Relaxed structures: SnGeSi3

In SnGeSi3, one Sn atom in 6 (next to 4 Si) was replaced by Sb or Bi. All runs used one cell of 30 atoms, in which the atoms and the lattice relaxed.

Sb substituting for Sn (next to 4 Si) in SnGeSi3 (Cm), 1 in 6, relaxed in PBEsol (VASP):
30
Lattice="6.6318 -6.0701 0.003 6.6318 6.0701 0.003 -4.8194 0 8.5893" pbc="T T T"
Si 4.789 -4.059 0.719
Si 4.78 0 0.713
Si 4.789 4.059 0.719
Si 7.119 -4.017 1.115
Si 7.102 0 1.139
Si 7.119 4.017 1.115
Sb 1.175 0 2.537
Sn 7.818 -2.013 2.556
Sn 7.818 2.013 2.556
Si 3.738 -4.043 2.808
Si 3.757 0 2.828
Si 3.738 4.043 2.808
Sn 4.25 -2.038 4.297
Sn -2.381 0 4.263
Sn 4.25 2.038 4.297
Si 6.744 -2.01 4.899
Si 0.097 0 4.933
Si 6.744 2.01 4.899
Ge 0.594 -2.043 6.131
Ge 7.222 0 6.145
Ge 0.594 2.043 6.131
Ge 3.002 -2.027 6.614
Ge -3.619 0 6.588
Ge 3.002 2.027 6.614
Si 3.643 -4.058 7.776
Si 3.612 0 7.79
Si 3.643 4.058 7.776
Si -0.655 -2.024 8.199
Si 5.955 0 8.202
Si -0.655 2.024 8.199

Bi substituting for Sn (next to 4 Si) in SnGeSi3 (Cm), 1 in 6, relaxed in PBEsol (VASP):
30
Lattice="6.6503 -6.0679 -0.0012 6.6503 6.0679 -0.0012 -4.8383 0 8.6369" pbc="T T T"
Si 4.791 -4.055 0.727
Si 4.809 0 0.71
Si 4.791 4.055 0.727
Si 7.122 -3.973 1.071
Si 7.132 0 1.126
Si 7.122 3.973 1.071
Sn 7.831 -2.01 2.558
Bi 1.174 0 2.573
Sn 7.831 2.01 2.558
Si 3.739 -4.047 2.82
Si 3.846 0 2.84
Si 3.739 4.047 2.82
Sn 4.278 -2.043 4.308
Sn 10.886 0 4.301
Sn 4.278 2.043 4.308
Si 6.772 -2.022 4.918
Si 6.772 2.022 4.918
Si 0.041 0 5.049
Ge 0.598 -2.046 6.196
Ge 7.233 0 6.167
Ge 0.598 2.046 6.196
Ge 3.019 -2.018 6.628
Ge -3.649 0 6.623
Ge 3.019 2.018 6.628
Si 3.642 -4.051 7.8
Si 3.632 0 7.826
Si 3.642 4.051 7.8
Si -0.674 -2.025 8.247
Si 5.972 0 8.233
Si -0.674 2.025 8.247
